Relaxed structures: RuPtNi3Al5

In RuPtNi3Al5, one Al atom in 20 (site 2 of 5) was replaced by Fe or Zn. All runs used one cell of 40 atoms, in which the atoms and the lattice relaxed.

Fe substituting for Al (site 2 of 5) in RuPtNi3Al5 (P4mm), 1 in 20, spin-polarized, relaxed in r2SCAN:
{"group": "I4mm", "cell": {"a": 5.96, "c": 28.377}, "sites": [["Al", "2a", 0, 0, 0.0962], ["Al", "2a", 0, 0, 0.1954], ["Al", "2a", 0, 0, 0.3081], ["Al", "2a", 0, 0, 0.4977], ["Al", "2a", 0, 0, 0.5961], ["Al", "2a", 0, 0, 0.6954], ["Al", "2a", 0, 0, 0.8073], ["Al", "2a", 0, 0, 0.9025], ["Al", "2a", 0, 0, 0.9984], ["Al", "4b", 0, 0.5, 0.0963], ["Al", "4b", 0, 0.5, 0.1954], ["Al", "4b", 0, 0.5, 0.3071], ["Al", "4b", 0, 0.5, 0.4025], ["Al", "4b", 0, 0.5, 0.4985], ["Fe", "2a", 0, 0, 0.4025], ["Ni", "8c", 0.2496, 0.2496, 0.4506], ["Ni", "8c", 0.2499, 0.2499, 0.5459], ["Ni", "8c", 0.2499, 0.2499, 0.3544], ["Pt", "8c", 0.2499, 0.2499, 0.2529], ["Ru", "8c", 0.25, 0.25, 0.1464]]}

Fe substituting for Al (site 2 of 5) in RuPtNi3Al5 (P4mm), 1 in 20, spin-polarized, relaxed in PBEsol:
{"group": "I4mm", "cell": {"a": 5.939, "c": 28.401}, "sites": [["Al", "2a", 0, 0, 0.0959], ["Al", "2a", 0, 0, 0.1954], ["Al", "2a", 0, 0, 0.3093], ["Al", "2a", 0, 0, 0.497], ["Al", "2a", 0, 0, 0.5958], ["Al", "2a", 0, 0, 0.6955], ["Al", "2a", 0, 0, 0.8076], ["Al", "2a", 0, 0, 0.9027], ["Al", "2a", 0, 0, 0.9981], ["Al", "4b", 0, 0.5, 0.096], ["Al", "4b", 0, 0.5, 0.1954], ["Al", "4b", 0, 0.5, 0.3073], ["Al", "4b", 0, 0.5, 0.4026], ["Al", "4b", 0, 0.5, 0.4984], ["Fe", "2a", 0, 0, 0.4028], ["Ni", "8c", 0.2492, 0.2492, 0.4505], ["Ni", "8c", 0.2496, 0.2496, 0.5459], ["Ni", "8c", 0.2498, 0.2498, 0.8548], ["Pt", "8c", 0.2495, 0.2495, 0.2528], ["Ru", "8c", 0.25, 0.25, 0.6462]]}

Zn substituting for Al (site 2 of 5) in RuPtNi3Al5 (P4mm), 1 in 20, relaxed in r2SCAN:
{"group": "I4mm", "cell": {"a": 5.945, "c": 28.528}, "sites": [["Al", "2a", 0, 0, 0.0962], ["Al", "2a", 0, 0, 0.1951], ["Al", "2a", 0, 0, 0.3081], ["Al", "2a", 0, 0, 0.4977], ["Al", "2a", 0, 0, 0.5962], ["Al", "2a", 0, 0, 0.6953], ["Al", "2a", 0, 0, 0.8068], ["Al", "2a", 0, 0, 0.9027], ["Al", "2a", 0, 0, 0.9989], ["Al", "4b", 0, 0.5, 0.0962], ["Al", "4b", 0, 0.5, 0.1952], ["Al", "4b", 0, 0.5, 0.3071], ["Al", "4b", 0, 0.5, 0.4026], ["Al", "4b", 0, 0.5, 0.4986], ["Ni", "8c", 0.2467, 0.2467, 0.8539], ["Ni", "8c", 0.2469, 0.2469, 0.9514], ["Ni", "8c", 0.2492, 0.2492, 0.5462], ["Pt", "8c", 0.2494, 0.2494, 0.2525], ["Ru", "8c", 0.25, 0.25, 0.6462], ["Zn", "2a", 0, 0, 0.4026]]}

Zn substituting for Al (site 2 of 5) in RuPtNi3Al5 (P4mm), 1 in 20, relaxed in PBEsol:
{"group": "I4mm", "cell": {"a": 5.926, "c": 28.596}, "sites": [["Al", "2a", 0, 0, 0.0961], ["Al", "2a", 0, 0, 0.1951], ["Al", "2a", 0, 0, 0.3083], ["Al", "2a", 0, 0, 0.4976], ["Al", "2a", 0, 0, 0.596], ["Al", "2a", 0, 0, 0.6952], ["Al", "2a", 0, 0, 0.8068], ["Al", "2a", 0, 0, 0.9028], ["Al", "2a", 0, 0, 0.999], ["Al", "4b", 0, 0.5, 0.0961], ["Al", "4b", 0, 0.5, 0.1951], ["Al", "4b", 0, 0.5, 0.3071], ["Al", "4b", 0, 0.5, 0.4027], ["Al", "4b", 0, 0.5, 0.4987], ["Ni", "8c", 0.2467, 0.2467, 0.854], ["Ni", "8c", 0.2469, 0.2469, 0.9516], ["Ni", "8c", 0.2491, 0.2491, 0.5463], ["Pt", "8c", 0.2494, 0.2494, 0.2522], ["Ru", "8c", 0.25, 0.25, 0.6461], ["Zn", "2a", 0, 0, 0.4027]]}
